Computed properties of Co5Si (P-3m1)

This crystal was derived from Fe5Si (P-3m1) by replacing Fe by Co.

Method
r2SCAN: meta-GGA DFT (VASP), gave the structure
PBEsol: plane-wave DFT (VASP), relaxed for itself
PBEsol+SOC: plane-wave DFT (VASP), at the r2SCAN geometry

Computing times, on virtual CPUs of a shared Intel Xeon server
Method | k-points | One run
r2SCAN (VASP) | 10×10×7 | not given
r2SCAN (GPAW) | 10×10×7 | 4.5 min on 8 CPUs
PBEsol (VASP) | 10×10×7 | not given
PBEsol+SOC (VASP) | 10×10×7 | not given
mBEEF (VASP) | 10×10×7 | not given
PBEsol+DMFT (w2dynamics) | 16×16×10 | not given
One run is the wall time to compute the 6-atom cell from scratch, at fixed geometry with those k-points, plus any analysis of its bands, orbitals and charges, which differs between methods. DMFT's k-points and times are for primitive cells, which can have fewer atoms, and one run covers its bands and all the iterations of its loop.

A machine-learned potential finds that this structure, once disturbed, distorts and gains at least 33 meV per atom. r2SCAN tends to overstate a metal's moments. The density of states is a broadened average over interpolated bands, and can be 20% or more from the value at the Fermi level itself. The spins were started parallel, and another order may lie lower.

Structure
The crystal is trigonal (P-3m1). Its primitive cell in JSON:
{"lattice_angstrom": [[-1.9691, -3.4106, 0.0], [3.9382, 0.0, 0.0], [0.0, 0.0, 4.8446]], "species": ["Si", "Co", "Co", "Co", "Co", "Co"], "fractional": [[0.0, 0.0, 0.5], [0.0, 0.0, 0.0], [0.3333, 0.6667, 0.1579], [0.6667, 0.3333, 0.8421], [0.3333, 0.6667, 0.6575], [0.6667, 0.3333, 0.3425]]}

Properties
Property | r2SCAN | PBEsol | PBEsol+SOC
Formation energy (eV/atom) | −0.168 | −0.172 | n/a
Spin moment per atom (μB) | 1.41 | 1.09 | 1.17
Volume per atom (Å³) | 10.85 | 10.42 | n/a
Density of states at E_F (states/eV per atom) | 0.91 | 1.36 | 1.50

It has no band gap in r2SCAN, and the states at the Fermi level are mainly Co d. Dynamical mean-field theory (PBEsol+DMFT in w2dynamics; U = 7.3 eV and J = 0.88 eV on Co d) describes the paramagnet at 600 K. Such results depend on U and J. The paramagnet is a metal whose quasiparticles are damped, so its mass enhancement is rough. It has a mass enhancement of 2.9 and unscreened d moments of up to 1.4 μB.

Stability
At 0 K, the machine-learned potential MACE-MPA-0 finds it unstable, with imaginary vibration in a supercell of 48 atoms (down to 73i cm⁻¹).